Relaxed structures: MgMn2Pd5

In MgMn2Pd5, one Pd atom in 20 (next to 2 Mg, 4 Mn and 6 Pd) was replaced by Zn, Ag or Cd. All runs used one cell of 32 atoms, in which the atoms and the lattice relaxed.

MgMn2Pd5 (C2/m), spin-polarized, relaxed in r2SCAN:
{"group": "C2/m", "cell": {"a": 5.758, "b": 5.76, "c": 7.8, "beta": 111.65}, "sites": [["Mg", "2a", 0, 0, 0], ["Mn", "4i", 0.2494, 0, 0.4988], ["Pd", "2b", 0, 0.5, 0], ["Pd", "8j", 0.1188, 0.25, 0.7376]]}

MgMn2Pd5 (started in C2/m), spin-polarized, relaxed in PBEsol (doubtful: it relaxed to a cell whose proportions differ from the given one's by over 8%):
{"group": "Fmmm", "cell": {"a": 5.609, "b": 5.611, "c": 14.694}, "sites": [["Mg", "4b", 0, 0, 0.5], ["Mn", "8i", 0, 0, 0.251], ["Pd", "4a", 0, 0, 0], ["Pd", "16j", 0.25, 0.25, 0.1325]]}

Zn substituting for Pd (next to 2 Mg, 4 Mn and 6 Pd) in MgMn2Pd5 (C2/m), 1 in 20, spin-polarized, relaxed in r2SCAN:
32
Lattice="-1.9987 -2.0155 -7.4211 8.005 -0.0011 -0.0024 0.0011 -8.0747 0.0029" pbc="T T T"
Pd -0.071 -8.07 -7.403
Pd 4.079 -8.073 -7.409
Mg 1.999 -6.059 -7.4
Pd 0.007 -4.036 -7.406
Pd 4.001 -4.034 -7.41
Mg 1.998 -2.011 -7.398
Zn 6.004 -8.072 -5.607
Pd 2.007 -8.07 -5.489
Pd -0.058 -6.09 -5.466
Pd 4.066 -6.09 -5.475
Pd 2.006 -4.039 -5.469
Pd 6.004 -4.038 -5.45
Pd -0.057 -1.98 -5.467
Pd 4.064 -1.981 -5.475
Mn 0.005 -8.069 -3.68
Mn 4.004 -8.071 -3.675
Mn 2.014 -6.059 -3.731
Mn 5.994 -6.051 -3.671
Mn 0.003 -4.039 -3.705
Mn 4.004 -4.039 -3.698
Mn 2.011 -2.013 -3.74
Mn 5.997 -2.022 -3.681
Pd 0.009 -6.055 -1.963
Pd 2.009 -4.036 -1.952
Pd 0.009 -2.018 -1.974
Pd 2.01 -8.075 -1.946
Pd 5.998 -8.076 -1.935
Pd 3.996 -6.057 -1.914
Pd 5.997 -4.036 -1.934
Pd 3.996 -2.018 -1.938
Mg 0.005 -3.963 -0.057
Mg 0.006 -0.075 -0.055

Zn substituting for Pd (next to 2 Mg, 4 Mn and 6 Pd) in MgMn2Pd5 (C2/m), 1 in 20, spin-polarized, relaxed in PBEsol (doubtful: it relaxed to a cell whose proportions differ from the given one's by over 8%):
32
Lattice="-1.9506 -1.9667 -7.4945 7.8047 -0.0003 -0.0005 0.0002 -7.8712 0.001" pbc="T T T"
Mg 1.947 -9.822 -7.473
Pd -0.06 -7.869 -7.485
Pd 3.965 -7.869 -7.486
Mg 1.949 -5.918 -7.476
Pd 0.012 -3.937 -7.485
Pd 3.891 -3.936 -7.485
Zn 5.853 -7.869 -5.606
Pd 1.953 -7.868 -5.515
Pd -0.051 -5.936 -5.506
Pd 3.954 -5.936 -5.507
Pd 1.952 -3.937 -5.502
Pd 5.853 -3.937 -5.491
Pd -0.05 -1.933 -5.504
Pd 3.953 -1.933 -5.51
Mn 1.959 -5.908 -3.769
Mn 1.96 -1.962 -3.777
Mn -0.006 -7.866 -3.714
Mn 3.911 -7.87 -3.709
Mn 5.846 -5.9 -3.717
Mn -0.006 -3.941 -3.738
Mn 3.909 -3.936 -3.733
Mn 5.846 -1.969 -3.724
Pd 1.956 -7.872 -1.992
Pd 5.849 -7.873 -1.973
Pd 0.005 -5.904 -1.997
Pd 3.897 -5.905 -1.968
Pd 1.956 -3.934 -1.997
Pd 5.848 -3.934 -1.977
Pd 0.005 -1.967 -2.006
Pd 3.898 -1.966 -1.979
Mg 0.003 -3.875 -0.047
Mg 0.005 -0.061 -0.045

Ag substituting for Pd (next to 2 Mg, 4 Mn and 6 Pd) in MgMn2Pd5 (C2/m), 1 in 20, spin-polarized, relaxed in r2SCAN:
32
Lattice="-2.0264 -2.0304 -7.3245 8.1146 -0.0004 -0.0022 0.0004 -8.1317 0.0025" pbc="T T T"
Mg 2.026 -6.094 -7.317
Pd 0.005 -4.063 -7.318
Pd 4.057 -4.06 -7.323
Mg 2.036 -2.033 -7.32
Ag 6.088 -8.129 -5.479
Pd 2.03 -8.129 -5.399
Pd -0.007 -6.1 -5.398
Pd 4.069 -6.101 -5.399
Pd 2.03 -4.065 -5.397
Pd 6.088 -4.065 -5.396
Pd -0.008 -2.028 -5.395
Pd 4.068 -2.029 -5.399
Mn 2.027 -6.098 -3.668
Mn 4.057 -4.064 -3.653
Mn 2.033 -2.032 -3.675
Mn 0.029 -8.123 -3.625
Mn 4.032 -8.132 -3.63
Mn 6.09 -6.068 -3.635
Mn 0.004 -4.071 -3.648
Mn 6.083 -2.063 -3.642
Pd 2.034 -8.134 -1.909
Pd 6.082 -8.135 -1.941
Pd 0.004 -6.097 -1.904
Pd 4.055 -6.098 -1.931
Pd 2.034 -4.062 -1.927
Pd 6.082 -4.062 -1.906
Pd 0.004 -2.033 -1.938
Pd 4.055 -2.033 -1.918
Pd 2.048 -6.099 -0.009
Pd 6.067 -6.104 -0.014
Mg 0.006 -4.014 -0.035
Mg -0.006 -0.051 -0.038

Ag substituting for Pd (next to 2 Mg, 4 Mn and 6 Pd) in MgMn2Pd5 (C2/m), 1 in 20, spin-polarized, relaxed in PBEsol (doubtful: it relaxed to a cell whose proportions differ from the given one's by over 8%):
32
Lattice="-1.9768 -1.9808 -7.4012 7.9117 0.0002 -0.0011 -0.0002 -7.9282 0.0013" pbc="T T T"
Mg 1.976 -5.942 -7.396
Pd 0.007 -3.965 -7.397
Pd 3.951 -3.957 -7.4
Mg 1.983 -1.984 -7.398
Ag 5.934 -7.927 -5.502
Pd 1.978 -7.927 -5.444
Pd -0.004 -5.945 -5.437
Pd 3.961 -5.945 -5.438
Pd 1.978 -3.964 -5.428
Pd 5.935 -3.963 -5.443
Pd -0.004 -1.981 -5.435
Pd 3.961 -1.981 -5.436
Mn 0.031 -7.923 -3.662
Mn 3.926 -7.928 -3.665
Mn 1.976 -5.952 -3.713
Mn 5.936 -5.908 -3.684
Mn -0.005 -3.967 -3.681
Mn 3.963 -3.963 -3.685
Mn 1.98 -1.975 -3.716
Mn 5.932 -2.019 -3.687
Pd 5.931 -7.93 -1.985
Pd 3.954 -5.946 -1.968
Pd 1.981 -3.961 -1.97
Pd 0.003 -1.982 -1.97
Pd 3.954 -1.981 -1.958
Pd 1.981 -7.93 -1.947
Pd 0.003 -5.946 -1.949
Pd 5.931 -3.961 -1.941
Pd 5.918 -5.953 -0.013
Pd 1.993 -5.943 -0.01
Mg 0.004 -3.93 -0.028
Mg -0.005 -0.034 -0.03

Cd substituting for Pd (next to 2 Mg, 4 Mn and 6 Pd) in MgMn2Pd5 (C2/m), 1 in 20, spin-polarized, relaxed in r2SCAN:
32
Lattice="-2.0145 -2.0258 -7.4155 8.0711 0.0003 -0.0034 -0.0002 -8.1163 0.0034" pbc="T T T"
Mg 2.016 -6.084 -7.398
Pd 0.015 -4.055 -7.404
Pd 4.026 -4.048 -7.411
Mg 2.024 -2.026 -7.401
Cd 6.055 -8.112 -5.608
Pd 2.021 -8.111 -5.466
Pd -0.023 -6.092 -5.464
Pd 4.063 -6.093 -5.462
Pd 2.02 -4.059 -5.458
Pd 6.055 -4.058 -5.452
Pd -0.023 -2.018 -5.454
Pd 4.063 -2.019 -5.466
Mn 3.994 -8.116 -3.653
Mn 2.015 -6.085 -3.714
Mn 0.005 -4.07 -3.691
Mn 4.034 -4.056 -3.697
Mn 6.044 -2.075 -3.662
Mn 2.028 -2.028 -3.728
Mn 0.045 -8.099 -3.648
Mn 6.059 -6.039 -3.648
Pd 6.045 -8.121 -1.969
Pd 4.028 -6.084 -1.953
Pd 2.028 -4.052 -1.955
Pd 0.01 -2.031 -1.985
Pd 2.028 -8.12 -1.926
Pd 0.009 -6.083 -1.917
Pd 6.044 -4.052 -1.921
Pd 4.028 -2.031 -1.936
Mg 0.007 -3.94 -0.077
Mg -0.006 -0.118 -0.08
Pd 2.033 -6.085 -0.018
Pd 6.037 -6.097 -0.026

Cd substituting for Pd (next to 2 Mg, 4 Mn and 6 Pd) in MgMn2Pd5 (C2/m), 1 in 20, spin-polarized, relaxed in PBEsol (doubtful: it relaxed to a cell whose proportions differ from the given one's by over 8%):
32
Lattice="-1.966 -1.977 -7.4966 7.8684 0.0011 -0.0014 -0.0011 -7.9129 0.0015" pbc="T T T"
Mg 1.963 -5.935 -7.481
Pd 0.018 -3.958 -7.489
Pd 3.917 -3.946 -7.493
Mg 1.973 -1.975 -7.484
Cd 5.9 -7.91 -5.611
Pd 1.968 -7.91 -5.518
Pd -0.013 -5.934 -5.506
Pd 3.948 -5.934 -5.504
Pd 1.968 -3.956 -5.487
Pd 5.902 -3.956 -5.51
Pd -0.013 -1.975 -5.499
Pd 3.948 -1.976 -5.503
Mn 1.963 -5.944 -3.758
Mn 1.974 -1.966 -3.765
Mn 0.054 -7.899 -3.692
Mn 3.881 -7.913 -3.694
Mn 5.905 -5.87 -3.7
Mn -0.011 -3.967 -3.728
Mn 3.946 -3.954 -3.731
Mn 5.894 -2.041 -3.708
Pd 1.974 -7.916 -1.963
Pd 5.894 -7.916 -2.023
Pd 0.005 -5.933 -1.971
Pd 3.928 -5.934 -1.993
Pd 1.974 -3.952 -2.005
Pd 5.893 -3.951 -1.953
Pd 0.006 -1.978 -2.012
Pd 3.929 -1.978 -1.979
Mg 0.007 -3.871 -0.067
Mg -0.008 -0.084 -0.07
Pd 1.972 -5.929 -0.02
Pd 5.895 -5.946 -0.027
